Monoclinic Cu2NCl from first principles

The starting structure is that of CuO (C2/c), with O replaced by equal parts of N and Cl in one ordered arrangement.

How was it computed?
Quantum ESPRESSO relaxed the cell in LDA, with GBRV 1.5 ultrasoft LDA pseudopotentials, cutoffs of 45 Ry for the orbitals and 360 Ry for the density, and Gaussian smearing of 0.1 eV. A copy was also relaxed with the machine-learned potential PET-MAD-S 1.6.

Computing times, on virtual CPUs of a shared server
Method | k-points | One run
LDA (Quantum ESPRESSO) | 13×13×7 | 1.9 min on 4 CPUs
r2SCAN+D3(BJ) (VASP) | 13×13×7 | not given
PET-MAD-S 1.6 | n/a | under 1 s on 1 CPU
One run is the wall time to compute the 4-atom cell from scratch, at fixed geometry with those k-points, plus any analysis of its bands, orbitals and charges, which differs between methods.

A machine-learned potential finds that this structure, once disturbed, distorts and gains at least 68 meV per atom. The density of states is a broadened average over interpolated bands, and can be 20% or more from the value at the Fermi level itself. The Fermi velocity is from interpolated bands, which at times puts it 10 to 20% too low.

Where are the atoms?
{"space_group": "C2 (No. 5)", "abc_angstrom": [4.291, 4.291, 5.887], "angles": [90, 94.66, 90], "sites": [["N", "2a", 0, 0.4776, 0], ["Cl", "2b", 0, 0.5288, 0.5], ["Cu", "4c", 0.251, 0.7468, 0.1867]]}

What is known of its stability?
At 0 K, local-orbital PBE in the program SIESTA finds no imaginary vibration at the zone centre, though PET-MAD-S 1.6 finds almost no stiffness against one strain. In LDA it is unstable against its elements.

What does the calculation predict?
Property | Method and value
Formation energy (eV/atom) | LDA gives 0.139, PET-MAD-S 1.6 gives 0.242
Volume per atom (Å³) | LDA gives 13.51, PET-MAD-S 1.6 gives 14.26
Density of states at E_F (states/eV per atom) | LDA gives 0.41
Highest phonon at Γ (cm⁻¹) | PET-MAD-S 1.6 gives 584
Mean Fermi velocity (10⁵ m/s) | LDA gives 3.7

It has no band gap in LDA.